Relaxed structures: Ba2TaSnO6

In Ba2TaSnO6, every Ta atom was replaced by Nb or Ru. Each began in the structure of Ba2TaSnO6, and the atoms and the lattice relaxed within its symmetry.

Ba2TaSnO6 (P4/mmm), relaxed in PBEsol (our DFT code):
{"group": "P4/mmm", "cell": {"a": 4.137, "c": 8.397}, "sites": [["Ba", "2h", 0.5, 0.5, 0.2543], ["O", "2e", 0, 0.5, 0.5], ["O", "2f", 0, 0.5, 0], ["O", "2g", 0, 0, 0.2324], ["Sn", "1b", 0, 0, 0.5], ["Ta", "1a", 0, 0, 0]]}

Ba2TaSnO6 (P4/mmm), relaxed in LDA (VASP):
{"group": "P4/mmm", "cell": {"a": 4.113, "c": 8.278}, "sites": [["Ba", "2h", 0.5, 0.5, 0.2529], ["O", "2e", 0, 0.5, 0.5], ["O", "2f", 0, 0.5, 0], ["O", "2g", 0, 0, 0.2351], ["Sn", "1b", 0, 0, 0.5], ["Ta", "1a", 0, 0, 0]]}

Ba2NbSnO6 (P4/mmm), relaxed in PBEsol (our DFT code):
{"group": "P4/mmm", "cell": {"a": 4.13, "c": 8.277}, "sites": [["Ba", "2h", 0.5, 0.5, 0.2488], ["Nb", "1a", 0, 0, 0], ["O", "2e", 0, 0.5, 0.5], ["O", "2f", 0, 0.5, 0], ["O", "2g", 0, 0, 0.2383], ["Sn", "1b", 0, 0, 0.5]]}

Ba2NbSnO6 (P4/mmm), relaxed in LDA (VASP):
{"group": "P4/mmm", "cell": {"a": 4.091, "c": 8.238}, "sites": [["Ba", "2h", 0.5, 0.5, 0.2502], ["Nb", "1a", 0, 0, 0], ["O", "2e", 0, 0.5, 0.5], ["O", "2f", 0, 0.5, 0], ["O", "2g", 0, 0, 0.246], ["Sn", "1b", 0, 0, 0.5]]}

Ba2NbSnO6 (P4/mmm), relaxed in HSE06 (our DFT code):
{"group": "P4/mmm", "cell": {"a": 4.142, "c": 8.264}, "sites": [["Ba", "2h", 0.5, 0.5, 0.2475], ["Nb", "1a", 0, 0, 0], ["O", "2e", 0, 0.5, 0.5], ["O", "2f", 0, 0.5, 0], ["O", "2g", 0, 0, 0.2374], ["Sn", "1b", 0, 0, 0.5]]}

Ba2RuSnO6 (P4/mmm), spin-polarized, relaxed in PBEsol (our DFT code):
{"group": "P4/mmm", "cell": {"a": 4.012, "c": 8.234}, "sites": [["Ba", "2h", 0.5, 0.5, 0.2422], ["O", "2e", 0, 0.5, 0.5], ["O", "2f", 0, 0.5, 0], ["O", "2g", 0, 0, 0.2456], ["Ru", "1a", 0, 0, 0], ["Sn", "1b", 0, 0, 0.5]]}

Ba2RuSnO6 (P4/mmm), spin-polarized, relaxed in LDA (VASP):
{"group": "P4/mmm", "cell": {"a": 3.984, "c": 8.169}, "sites": [["Ba", "2h", 0.5, 0.5, 0.2419], ["O", "2e", 0, 0.5, 0.5], ["O", "2f", 0, 0.5, 0], ["O", "2g", 0, 0, 0.2452], ["Ru", "1a", 0, 0, 0], ["Sn", "1b", 0, 0, 0.5]]}

Ba2RuSnO6 (P4/mmm), spin-polarized, relaxed in r2SCAN (our DFT code) (doubtful):
{"group": "P4/mmm", "cell": {"a": 4.053, "c": 8.235}, "sites": [["Ba", "2h", 0.5, 0.5, 0.2428], ["O", "2e", 0, 0.5, 0.5], ["O", "2f", 0, 0.5, 0], ["O", "2g", 0, 0, 0.2461], ["Ru", "1a", 0, 0, 0], ["Sn", "1b", 0, 0, 0.5]]}

Ba2RuSnO6 (P4/mmm), spin-polarized, relaxed in HSE06 (our DFT code) (doubtful):
{"group": "P4/mmm", "cell": {"a": 4.025, "c": 8.246}, "sites": [["Ba", "2h", 0.5, 0.5, 0.2439], ["O", "2e", 0, 0.5, 0.5], ["O", "2f", 0, 0.5, 0], ["O", "2g", 0, 0, 0.246], ["Ru", "1a", 0, 0, 0], ["Sn", "1b", 0, 0, 0.5]]}
